Tetragonal NbPd2Cu from first principles

NbPd2Cu was derived from NbRh2Cu (P4/mmm) by replacing Rh by Ir, then replacing Ir by Pd.

The geometry is from r2SCAN (our DFT code, 500 eV cutoff) under symmetry constraints. Single-point runs followed with PBEsol+SOC (VASP). Values from the hybrid HSE06 (our DFT code) and PBEsol (our DFT code) follow a separate relaxation.

Computing times, on virtual CPUs of a shared AMD EPYC server
Method | k-points | One run
r2SCAN (our DFT code) | 9×9×10 | 63 s on 1 CPU
r2SCAN (GPAW) | 9×9×10 | not given
PBEsol (our DFT code) | 9×9×10 | 44 s on 1 CPU
PBEsol+SOC (VASP) | 9×9×10 | not given
MGGAC (VASP) | 9×9×10 | not given
TPSS (VASP) | 9×9×10 | not given
HSE06 (our DFT code) | 7×7×8 | 72 s on 4 CPUs
HISS (our DFT code) | 7×7×8 | 69 s on 4 CPUs
One run is the wall time to compute the 4-atom cell from scratch, at fixed geometry with those k-points, plus any analysis of its bands, orbitals and charges, which differs between methods.

r2SCAN tends to overstate a metal's moments. The Fermi velocity is from interpolated bands, which at times puts it 10 to 20% too low. HSE06 tends to make a metal's bands too wide and its moments too large, so a GGA is often nearer to measurement. The density of states is a broadened average over interpolated bands, and can be 20% or more from the value at the Fermi level itself. The spins were started parallel, and another order may lie lower. A review of the runs doubts the spin moment per atom from PBEsol+SOC (VASP), MGGAC (VASP) and TPSS (VASP), as a missing or small moment may come from starting with too little spin, or none.

Property | Method and value
Formation energy (eV/atom) | r2SCAN gives −0.039, HSE06 gives −0.102, PBEsol gives −0.049
Spin moment per atom (μB) | r2SCAN gives 0.49, HSE06 gives 0.53, PBEsol gives 0.20, PBEsol+SOC gives 0.00
Volume per atom (Å³) | r2SCAN gives 14.93, HSE06 gives 14.99, PBEsol gives 14.54
Density of states at E_F (states/eV per atom) | r2SCAN gives 1.10, HSE06 gives 0.63, PBEsol gives 1.72, PBEsol+SOC gives 1.87
Highest phonon at Γ (cm⁻¹) | r2SCAN gives 202, HSE06 gives 201, PBEsol gives 206
Mean Fermi velocity (10⁵ m/s) | r2SCAN gives 2.1, PBEsol gives 2.0

It has no band gap in r2SCAN, and the states at the Fermi level are mainly Nb d and Pd d. It has none in HSE06 or HISS either.

At 0 K, r2SCAN finds no imaginary vibration at the zone centre, though PBEsol finds it unstable against strain.

The crystal is tetragonal (P4/mmm). Its primitive cell in JSON:
{"lattice_angstrom": [[3.9292, 0.0, 0.0], [0.0, 3.9292, 0.0], [0.0, 0.0, 3.8676]], "species": ["Cu", "Nb", "Pd", "Pd"], "fractional": [[0.5, 0.5, 0.0], [0.0, 0.0, 0.0], [0.0, 0.5, 0.5], [0.5, 0.0, 0.5]]}